Relaxed structures: LiCd2AlSe4

In LiCd2AlSe4, every Cd atom was replaced by Ca or Zn. Each began in the structure of LiCd2AlSe4, and the atoms and the lattice relaxed within its symmetry.

LiCd2AlSe4 (I-4), relaxed in HSE06 (our DFT code):
{"group": "I-4", "cell": {"a": 5.896, "c": 11.868}, "sites": [["Al", "2c", 0, 0.5, 0.25], ["Cd", "2b", 0, 0, 0.5], ["Cd", "2d", 0, 0.5, 0.75], ["Li", "2a", 0, 0, 0], ["Se", "8g", 0.2212, 0.2604, 0.1288]]}

LiCd2AlSe4 (I-4), relaxed in LDA (GPAW):
{"group": "I-4", "cell": {"a": 5.776, "c": 11.664}, "sites": [["Al", "2c", 0, 0.5, 0.25], ["Cd", "2b", 0, 0, 0.5], ["Cd", "2d", 0, 0.5, 0.75], ["Li", "2a", 0, 0, 0], ["Se", "8g", 0.2232, 0.2569, 0.1273]]}

LiCd2AlSe4 (I-4), relaxed in rSCAN (GPAW):
{"group": "I-4", "cell": {"a": 5.886, "c": 11.841}, "sites": [["Al", "2c", 0, 0.5, 0.25], ["Cd", "2b", 0, 0, 0.5], ["Cd", "2d", 0, 0.5, 0.75], ["Li", "2a", 0, 0, 0], ["Se", "8g", 0.2215, 0.2604, 0.1287]]}

LiCd2AlSe4 (I-4), relaxed in sX-LDA (VASP):
{"group": "I-4", "cell": {"a": 5.797, "c": 11.683}, "sites": [["Al", "2c", 0, 0.5, 0.25], ["Cd", "2b", 0, 0, 0.5], ["Cd", "2d", 0, 0.5, 0.75], ["Li", "2a", 0, 0, 0], ["Se", "8g", 0.2177, 0.2582, 0.1279]]}

LiCa2AlSe4 (I-4), relaxed in PBEsol (our DFT code):
{"group": "I-4", "cell": {"a": 6.278, "c": 11.37}, "sites": [["Al", "2c", 0, 0.5, 0.25], ["Ca", "2b", 0, 0, 0.5], ["Ca", "2d", 0, 0.5, 0.75], ["Li", "2a", 0, 0, 0], ["Se", "8g", 0.2026, 0.262, 0.1288]]}

LiCa2AlSe4 (I-4), relaxed in r2SCAN (our DFT code):
{"group": "I-4", "cell": {"a": 6.275, "c": 11.665}, "sites": [["Al", "2c", 0, 0.5, 0.25], ["Ca", "2b", 0, 0, 0.5], ["Ca", "2d", 0, 0.5, 0.75], ["Li", "2a", 0, 0, 0], ["Se", "8g", 0.2022, 0.2642, 0.13]]}

LiCa2AlSe4 (I-4), relaxed in rSCAN (GPAW):
{"group": "I-4", "cell": {"a": 6.273, "c": 11.692}, "sites": [["Al", "2c", 0, 0.5, 0.25], ["Ca", "2b", 0, 0, 0.5], ["Ca", "2d", 0, 0.5, 0.75], ["Li", "2a", 0, 0, 0], ["Se", "8g", 0.2022, 0.2645, 0.1302]]}

LiCa2AlSe4 (I-4), relaxed in sX-LDA (VASP):
{"group": "I-4", "cell": {"a": 6.203, "c": 11.292}, "sites": [["Al", "2c", 0, 0.5, 0.25], ["Ca", "2b", 0, 0, 0.5], ["Ca", "2d", 0, 0.5, 0.75], ["Li", "2a", 0, 0, 0], ["Se", "8g", 0.1987, 0.2617, 0.1287]]}

LiZn2AlSe4 (I-4), relaxed in HSE06 (our DFT code):
{"group": "I-4", "cell": {"a": 5.666, "c": 11.446}, "sites": [["Al", "2c", 0, 0.5, 0.25], ["Li", "2a", 0, 0, 0], ["Se", "8g", 0.2416, 0.7458, 0.3724], ["Zn", "2b", 0, 0, 0.5], ["Zn", "2d", 0, 0.5, 0.75]]}

LiZn2AlSe4 (I-4), relaxed in PBEsol (our DFT code):
{"group": "I-4", "cell": {"a": 5.62, "c": 11.348}, "sites": [["Al", "2c", 0, 0.5, 0.25], ["Li", "2a", 0, 0, 0], ["Se", "8g", 0.2439, 0.7483, 0.3733], ["Zn", "2b", 0, 0, 0.5], ["Zn", "2d", 0, 0.5, 0.75]]}

LiZn2AlSe4 (I-4), relaxed in LDA (GPAW):
{"group": "I-4", "cell": {"a": 5.559, "c": 11.212}, "sites": [["Al", "2c", 0, 0.5, 0.25], ["Li", "2a", 0, 0, 0], ["Se", "8g", 0.2448, 0.7497, 0.3737], ["Zn", "2b", 0, 0, 0.5], ["Zn", "2d", 0, 0.5, 0.75]]}

LiZn2AlSe4 (I-4), relaxed in rSCAN (GPAW):
{"group": "I-4", "cell": {"a": 5.643, "c": 11.392}, "sites": [["Al", "2c", 0, 0.5, 0.25], ["Li", "2a", 0, 0, 0], ["Se", "8g", 0.2418, 0.7482, 0.3724], ["Zn", "2b", 0, 0, 0.5], ["Zn", "2d", 0, 0.5, 0.75]]}

LiZn2AlSe4 (I-4), relaxed in sX-LDA (VASP):
{"group": "I-4", "cell": {"a": 5.584, "c": 11.296}, "sites": [["Al", "2c", 0, 0.5, 0.25], ["Li", "2a", 0, 0, 0], ["Se", "8g", 0.2416, 0.2567, 0.1269], ["Zn", "2b", 0, 0, 0.5], ["Zn", "2d", 0, 0.5, 0.75]]}

LiZn2AlSe4 (I-4), held on the lattice of LiCd2AlSe4, relaxed in HSE06 (our DFT code):
{"group": "I-4", "cell": {"a": 5.896, "c": 11.868}, "sites": [["Al", "2c", 0, 0.5, 0.25], ["Li", "2a", 0, 0, 0], ["Se", "8g", 0.2338, 0.7496, 0.3692], ["Zn", "2b", 0, 0, 0.5], ["Zn", "2d", 0, 0.5, 0.75]]}

LiZn2AlSe4 (I-4), held on the lattice of LiCd2AlSe4, relaxed in PBEsol (our DFT code):
{"group": "I-4", "cell": {"a": 5.845, "c": 11.795}, "sites": [["Al", "2c", 0, 0.5, 0.25], ["Li", "2a", 0, 0, 0], ["Se", "8g", 0.236, 0.7527, 0.3701], ["Zn", "2b", 0, 0, 0.5], ["Zn", "2d", 0, 0.5, 0.75]]}

LiZn2AlSe4 (I-4), held on the lattice of LiCd2AlSe4, relaxed in r2SCAN (our DFT code):
{"group": "I-4", "cell": {"a": 5.892, "c": 11.844}, "sites": [["Al", "2c", 0, 0.5, 0.25], ["Li", "2a", 0, 0, 0], ["Se", "8g", 0.2338, 0.7516, 0.3693], ["Zn", "2b", 0, 0, 0.5], ["Zn", "2d", 0, 0.5, 0.75]]}

LiZn2AlSe4 (I-4), held on the lattice of LiCd2AlSe4, relaxed in rSCAN (GPAW):
{"group": "I-4", "cell": {"a": 5.886, "c": 11.841}, "sites": [["Al", "2c", 0, 0.5, 0.25], ["Li", "2a", 0, 0, 0], ["Se", "8g", 0.2336, 0.7523, 0.3692], ["Zn", "2b", 0, 0, 0.5], ["Zn", "2d", 0, 0.5, 0.75]]}

LiZn2AlSe4 (I-4), held on the lattice of LiCd2AlSe4, relaxed in sX-LDA (VASP):
{"group": "I-4", "cell": {"a": 5.797, "c": 11.683}, "sites": [["Al", "2c", 0, 0.5, 0.25], ["Li", "2a", 0, 0, 0], ["Se", "8g", 0.2358, 0.7456, 0.3701], ["Zn", "2b", 0, 0, 0.5], ["Zn", "2d", 0, 0.5, 0.75]]}
